Crystal record: LaInSe3 (Pnma)

LaInSe3 was derived from LaLuO3 (Pnma) by replacing O by Se, then replacing Lu by In.

How was it computed?
The geometry is from r2SCAN (our DFT code, 500 eV cutoff) under symmetry constraints. Single-point runs followed with the hybrid HSE06 (our DFT code). Values from PBEsol (our DFT code) follow a separate relaxation.

Computing times, on virtual CPUs of a shared AMD EPYC server
Method | k-points | One run
r2SCAN (our DFT code) | 3×2×3 | 1.9 min on 2 CPUs
PBEsol (our DFT code) | 3×2×3 | 76 s on 1 CPU
mBEEF (VASP) | 3×2×3 | not given
r2SCAN+SOC (our DFT code) | 3×2×3 | 2.4 min on 6 CPUs
DD-RSH-CAM (VASP) | 2×1×2 | not given
HSE06 (our DFT code) | 3×2×3 | 99 s on 4 CPUs
One run is the wall time to compute the 20-atom cell from scratch, at fixed geometry with those k-points, plus any analysis of its bands, orbitals and charges, which differs between methods. One run of DD-RSH-CAM (VASP) leaves out the run for its permittivity. Semilocal runs correct the energies, forces and stresses of HSE06 (our DFT code) for a coarse k-mesh, and a single run's time leaves them out.

The HSE06 k-mesh is coarse, which can put its gap about 0.05 eV off.

Where are the atoms?
The crystal is orthorhombic (Pnma). Its primitive cell in fractional coordinates:
a, b, c = 7.725, 10.029, 6.935 Å; α, β, γ = 90°, 90°, 90°
Se 0.4604 0.25 0.6423
Se 0.5396 0.75 0.3577
Se 0.0396 0.75 0.1423
Se 0.9604 0.25 0.8577
Se 0.1774 0.5606 0.6737
Se 0.8226 0.4394 0.3263
Se 0.3226 0.4394 0.1737
Se 0.6774 0.5606 0.8263
Se 0.6774 0.9394 0.8263
Se 0.3226 0.0606 0.1737
Se 0.8226 0.0606 0.3263
Se 0.1774 0.9394 0.6737
La 0.1107 0.25 0.4541
La 0.8893 0.75 0.5459
La 0.3893 0.75 0.9541
La 0.6107 0.25 0.0459
In 0 0 0
In 0.5 0 0.5
In 0.5 0.5 0.5
In 0 0.5 0

What is known of its stability?
At 0 K, r2SCAN finds no imaginary vibration at the zone centre.

What does the calculation predict?
Property | r2SCAN | HSE06 | PBEsol
Band gap (eV) | 1.28 | 1.61 | 0.89
Formation energy (eV/atom) | −1.488 | n/a | −1.235
Volume per atom (Å³) | 26.86 | n/a | 25.83
Bulk modulus (GPa) | n/a | n/a | 57
Harmonic-mean electron mass (m_e) | 0.521 | 0.439 | 0.344
Harmonic-mean hole mass (m_e) | 0.44 | 0.42 | 0.35

In r2SCAN the gap is direct; the valence edge is mainly Se p; the conduction edge is mainly Se p and In s.